Relaxed structures: Sc2NbB6

The amount of C in Sc2NbB6 was varied, by putting it in place of one B atom in cells of 27, 18 and 9 atoms. In each cell the atoms and the lattice relaxed.

Sc2NbB6 (P6/mmm), relaxed in AM05 (Quantum ESPRESSO):
{"group": "P6/mmm", "cell": {"a": 5.37, "c": 3.386}, "sites": [["B", "6k", 0, 0.3312, 0.5], ["Nb", "1a", 0, 0, 0], ["Sc", "2c", "1/3", "2/3", 0]]}

Sc2NbB6 (P6/mmm), relaxed in r2SCAN-L (VASP):
{"group": "P6/mmm", "cell": {"a": 5.388, "c": 3.437}, "sites": [["B", "6k", 0, 0.3312, 0.5], ["Nb", "1a", 0, 0, 0], ["Sc", "2c", "1/3", "2/3", 0]]}

C substituting for B in Sc2NbB6 (P6/mmm), 5.56% C, relaxed in r2SCAN (VASP):
27
Lattice="-2.6777 -4.6385 3.4579 5.3543 0 3.4571 -2.6777 4.6385 3.4579" pbc="T T T"
B -0.88 -1.519 1.729
C 1.786 0 1.728
B -0.88 1.519 1.729
Sc -2.673 -1.551 3.459
Sc 2.674 -1.537 3.461
Nb -0.007 0 3.478
Sc 2.674 1.537 3.461
Sc -2.673 1.551 3.459
B -1.764 -3.147 5.185
B 1.776 -3.103 5.184
B -0.882 -1.551 5.19
B 0.887 -1.538 5.192
B -3.58 0 5.177
B -1.778 0 5.185
B 1.773 0 5.197
B 3.575 0 5.191
B 0.887 1.538 5.192
B -0.882 1.551 5.19
B -1.764 3.147 5.185
B 1.776 3.103 5.184
Sc -2.68 -1.546 6.91
Nb -0.004 0 6.915
Sc -2.68 1.546 6.91
B 0.888 -1.535 8.639
B -1.817 0 8.64
B 0.888 1.535 8.639
Nb -0.011 0 10.354

C substituting for B in Sc2NbB6 (P6/mmm), 5.56% C, relaxed in PBEsol (VASP):
27
Lattice="-2.6667 -4.6207 3.4097 5.3324 0 3.409 -2.6667 4.6207 3.4097" pbc="T T T"
B -0.877 -1.517 1.705
C 1.778 0 1.704
B -0.877 1.517 1.705
Sc -2.662 -1.545 3.411
Sc 2.663 -1.531 3.412
Nb -0.003 0 3.424
Sc -2.662 1.545 3.411
Sc 2.663 1.531 3.412
B -1.756 -3.134 5.112
B 1.769 -3.091 5.113
B -0.88 -1.545 5.117
B 0.884 -1.533 5.12
B -3.564 0 5.104
B -1.771 0 5.111
B 1.767 0 5.126
B 3.56 0 5.119
B -0.88 1.545 5.117
B 0.884 1.533 5.12
B -1.756 3.134 5.112
B 1.769 3.091 5.113
Sc -2.669 -1.539 6.815
Nb -0.004 0 6.819
Sc -2.669 1.539 6.815
B 0.885 -1.53 8.519
B -1.814 0 8.52
B 0.885 1.53 8.519
Nb -0.007 0 10.215

C substituting for B in Sc2NbB6 (P6/mmm), 5.56% C, relaxed in r2SCAN-L (VASP):
27
Lattice="-2.6735 -4.6313 3.4564 5.3459 0 3.4555 -2.6735 4.6313 3.4564" pbc="T T T"
B -0.88 -1.518 1.728
C 1.784 0 1.727
B -0.88 1.518 1.728
Sc -2.669 -1.549 3.457
Sc 2.67 -1.535 3.459
Nb -0.007 0 3.476
Sc -2.669 1.549 3.457
Sc 2.67 1.535 3.459
B -1.761 -3.139 5.182
B 1.773 -3.096 5.182
B -0.881 -1.55 5.188
B 0.886 -1.537 5.19
B -3.573 0 5.175
B -1.777 0 5.182
B 1.772 0 5.195
B 3.568 0 5.189
B 0.886 1.537 5.19
B -0.881 1.55 5.188
B -1.761 3.139 5.182
B 1.773 3.096 5.182
Sc -2.675 -1.544 6.907
Nb -0.004 0 6.912
Sc -2.675 1.544 6.907
B 0.888 -1.534 8.635
B -1.815 0 8.636
B 0.888 1.534 8.635
Nb -0.011 0 10.349

C substituting for B in Sc2NbB6 (P6/mmm), 8.33% C, relaxed in r2SCAN (VASP):
18
Lattice="5.3331 0 0 -2.6666 4.6201 0 0 0 6.9389" pbc="T T T"
C 1.781 0 1.735
B 3.522 0 1.735
B 0.912 1.481 1.735
B 4.451 1.522 1.735
B -1.755 3.139 1.735
B 1.785 3.098 1.735
Nb 5.324 0 3.518
Sc 2.667 1.538 3.475
Sc 0 3.082 3.475
B 1.767 0 5.204
B 3.558 0 5.204
B -0.886 1.537 5.204
B 0.885 1.534 5.204
B -1.781 3.086 5.204
B 1.78 3.083 5.204
Nb 5.324 0 6.89
Sc 2.667 1.538 6.933
Sc 0 3.082 6.933

C substituting for B in Sc2NbB6 (P6/mmm), 8.33% C, relaxed in PBEsol (VASP):
18
Lattice="5.3111 0 0 -2.6555 4.6035 0 0 0 6.8376" pbc="T T T"
C 1.773 0 1.709
B 3.501 0 1.709
B 0.909 1.479 1.709
B 4.431 1.519 1.709
B -1.747 3.124 1.709
B 1.775 3.084 1.709
Nb 5.305 0 3.446
Sc 2.655 1.531 3.422
Sc -0.001 3.072 3.422
B 1.759 0 5.128
B 3.546 0 5.128
B -0.882 1.53 5.128
B 0.882 1.527 5.128
B -1.774 3.076 5.128
B 1.774 3.074 5.128
Nb 5.305 0 6.81
Sc 2.655 1.531 6.834
Sc -0.001 3.072 6.834

C substituting for B in Sc2NbB6 (P6/mmm), 8.33% C, relaxed in r2SCAN-L (VASP):
18
Lattice="5.325 0 0 -2.6625 4.6131 0 0 0 6.9346" pbc="T T T"
C 1.779 0 1.734
B 3.516 0 1.734
B 0.911 1.482 1.734
B 4.443 1.521 1.734
B -1.752 3.131 1.734
B 1.781 3.092 1.734
Nb 5.315 0 3.514
Sc 2.663 1.536 3.473
Sc 0 3.077 3.473
B 1.766 0 5.201
B 3.551 0 5.201
B -0.886 1.536 5.201
B 0.885 1.533 5.201
B -1.778 3.08 5.201
B 1.777 3.077 5.201
Nb 5.315 0 6.888
Sc 2.663 1.536 6.929
Sc 0 3.077 6.929

C substituting for B in Sc2NbB6 (P6/mmm), 16.7% C, relaxed in r2SCAN (VASP):
9
Lattice="0 0 3.493 5.2729 0 0 -2.6364 4.5727 0" pbc="T T T"
Nb 5.251 0 0
Sc 2.637 1.522 0
Sc 0.001 3.051 0
C 1.761 0 1.747
B 3.473 0 1.747
B 0.905 1.472 1.747
B 4.398 1.514 1.747
B -1.732 3.101 1.747
B 1.761 3.059 1.747

C substituting for B in Sc2NbB6 (P6/mmm), 16.7% C, relaxed in PBEsol (VASP):
9
Lattice="0 0 3.4387 5.2525 0 0 -2.6262 4.5581 0" pbc="T T T"
Nb 5.238 0 0
Sc 2.626 1.515 0
Sc 0 3.043 0
C 1.753 0 1.719
B 3.457 0 1.719
B 0.901 1.468 1.719
B 4.38 1.51 1.719
B 1.754 3.048 1.719
B -1.725 3.09 1.719

C substituting for B in Sc2NbB6 (P6/mmm), 16.7% C, relaxed in AM05 (Quantum ESPRESSO):
9
Lattice="0 0 3.4283 5.2473 0 0 -2.6236 4.5537 0" pbc="T T T"
Nb 5.233 0 0
Sc 2.623 1.514 0
Sc 0 3.04 0
C 1.753 0 1.714
B 3.452 0 1.714
B 0.901 1.467 1.714
B 4.375 1.509 1.714
B 1.751 3.044 1.714
B -1.723 3.087 1.714

C substituting for B in Sc2NbB6 (P6/mmm), 16.7% C, relaxed in r2SCAN-L (VASP):
9
Lattice="0 0 3.4956 5.2642 0 0 -2.6321 4.5656 0" pbc="T T T"
Nb 5.243 0 0
Sc 2.633 1.521 0
Sc 0.001 3.045 0
C 1.759 0 1.748
B 3.467 0 1.748
B 0.903 1.472 1.748
B 4.39 1.513 1.748
B -1.729 3.094 1.748
B 1.757 3.052 1.748

C substituting for B in Sc2NbB6 (P6/mmm), 16.7% C, relaxed in HSE06 (VASP):
9
Lattice="0 0 3.4611 5.2589 0 0 -2.6294 4.5601 0" pbc="T T T"
Nb 5.241 0 0
Sc 2.63 1.516 0
Sc 0.001 3.044 0
C 1.755 0 1.731
B 3.461 0 1.731
B 0.902 1.466 1.731
B 4.386 1.509 1.731
B -1.727 3.094 1.731
B 1.756 3.051 1.731
